Cd2ZnHgS2Se2 (P3m1)

This crystal was built from CdHgSSe (R3m; itself made from CdS by substitution) by making a 3 + 3 superlattice of Hg and Zn (0001) planes (on the ordered crystal's own axes).

Structure relaxed by PBE in the program VASP. Relaxed separately: the machine-learned potential PET-OMAD-S.

Computing times, on virtual CPUs of a shared server
Method | k-points | Work | Runs | Total CPU time
PBE (VASP) | 6×6×1 to 8×8×8 | 5 cells of 4 to 24 atoms, relaxed | 38 | 3.9 h
PET-OMAD-S | n/a | 5 cells of 4 to 24 atoms, relaxed, some with elastic constants | 175 | 0.8 min
This crystal was computed as one of a series. A total includes any relaxation, mostly from another method's geometry, and further runs for band edges, spin states, other properties or references, whose cells and meshes can differ.

The formation energy's elemental references include the S8 molecule.

The crystal is trigonal (P3m1). Its primitive cell in extended XYZ format, in Å:
24
Lattice="4.2137 0 0 -2.1068 3.6492 0 0 0 41.4878" pbc="T T T"
S 2.107 1.216 1.321
S 2.107 1.216 21.244
S 0 0 7.962
S 0 0 28.432
S 0 2.433 14.6
S 0 2.433 35.621
Se 0 2.433 4.432
Se 0 2.433 24.908
Se 2.107 1.216 11.071
Se 2.107 1.216 32.097
Se 0 0 17.711
Se 0 0 39.286
Cd 0 0 0.477
Cd 0 0 20.395
Cd 0 2.433 7.114
Cd 0 2.433 27.588
Cd 2.107 1.216 13.752
Cd 2.107 1.216 34.779
Zn 2.107 1.216 3.676
Zn 0 0 10.315
Zn 0 2.433 16.952
Hg 2.107 1.216 23.812
Hg 0 0 31.002
Hg 0 2.433 38.193

Zn has 1 S at 2.35 and 3 Se at 2.55 Å; Cd has 3 S at 2.57 to 2.58 and 1 Se at 2.68 Å; Hg has 1 S at 2.57 and 3 Se at 2.67 Å.

At 0 K, PET-OMAD-S finds no imaginary vibration at the zone centre.

Formation energy (eV/atom): PBE gives −0.526, PET-OMAD-S gives −0.521
Volume per atom (Å³): PBE gives 26.58, PET-OMAD-S gives 25.08
Bulk modulus (GPa): PET-OMAD-S gives 57

It has no band gap in PBE.